Relaxed structures: GdBi

Films of GdBi with (001) faces were cut to different thicknesses. Each has the bulk's composition, and bare surfaces. The in-plane lattice was held at the bulk's, and all atoms relaxed.

GdBi (Fm-3m), spin-polarized, relaxed in PBEsol (VASP):
{"group": "Fm-3m", "cell": {"a": 6.293}, "sites": [["Bi", "4b", 0, 0, 0.5], ["Gd", "4a", 0, 0, 0]]}

The (001) surface of GdBi (Fm-3m), 12.6 Å film, spin-polarized, relaxed in PBEsol (VASP):
8
Lattice="4.4499 0 0 0 4.4499 0 0 0 22.4396" pbc="T T F"
Bi 0 0 6.363
Gd 2.225 2.225 6.629
Gd 0 0 9.592
Bi 2.225 2.225 9.707
Bi 0 0 12.732
Gd 2.225 2.225 12.848
Gd 0 0 15.81
Bi 2.225 2.225 16.077

The (001) surface of GdBi (Fm-3m), 15.7 Å film, spin-polarized, relaxed in PBEsol (VASP):
10
Lattice="4.4499 0 0 0 4.4499 0 0 0 25.5861" pbc="T T F"
Bi 0 0 6.373
Gd 2.225 2.225 6.608
Gd 0 0 9.62
Bi 2.225 2.225 9.672
Bi 0 0 12.793
Gd 2.225 2.225 12.793
Bi 2.225 2.225 15.914
Gd 0 0 15.966
Gd 2.225 2.225 18.978
Bi 0 0 19.213
